Crystal record: Sn4Pb2S3Te3 (P2/m)

This crystal was derived from Sn4Ge2S3Te3 (P2/m; itself made from Sn2GeTe3 by substitution) by replacing Ge by Pb.

VASP relaxed the cell in r2SCAN, with PBE PAW potentials (S, Sn_d, Te, Pb_d), a 500 eV cutoff, Gaussian smearing of 0.02 eV. A copy was also relaxed with PBEsol (GPAW), the machine-learned potential SevenNet-l3i5 and vdW-DF2 (VASP).

Computing times, on virtual CPUs of a shared AMD EPYC server
Method | k-points | One run
r2SCAN (VASP) | 3×6×2 | not given
r2SCAN (GPAW) | 3×6×2 | 6.2 min on 8 CPUs
PBEsol (GPAW) | 3×6×2 | 5.9 min on 2 CPUs
vdW-DF2 (VASP) | 3×6×2 | not given
SevenNet-l3i5 | n/a | under 1 s on 1 CPU
One run is the wall time to compute the 12-atom cell from scratch, at fixed geometry with those k-points, plus any analysis of its bands, orbitals and charges, which differs between methods.

A machine-learned potential finds that this structure, once disturbed, distorts and gains at least 46 meV per atom. The formation energy's elemental references include the S8 molecule. vdW-DF2 is the second nonlocal van der Waals functional, made for molecules.

The crystal is monoclinic (P2/m). Its primitive cell in extended XYZ format, in Å:
12
Lattice="7.6707 0 0.0208 0 4.3345 0 0.031 0 10.8594" pbc="T T T"
S 2.568 0 7.214
S 0 0 0
S 5.133 0 3.666
Pb 0.016 0 5.43
Pb 3.851 2.167 5.44
Sn 1.116 2.167 9.32
Sn 3.013 0 2.069
Sn 4.688 0 8.811
Sn 6.586 2.167 1.56
Te 1.308 2.167 3.518
Te 6.394 2.167 7.362
Te 3.835 2.167 0.01

At 0 K, SevenNet-l3i5 finds it unstable, with imaginary vibration at the zone centre (down to 75i cm⁻¹).

Property | r2SCAN | PBEsol | SevenNet-l3i5 | vdW-DF2
Formation energy (eV/atom) | −0.334 | −0.313 | −0.334 | −0.428
Volume per atom (Å³) | 30.09 | 28.53 | 30.10 | 33.92
Bulk modulus (GPa) | n/a | n/a | 36 | n/a

It has no band gap in r2SCAN.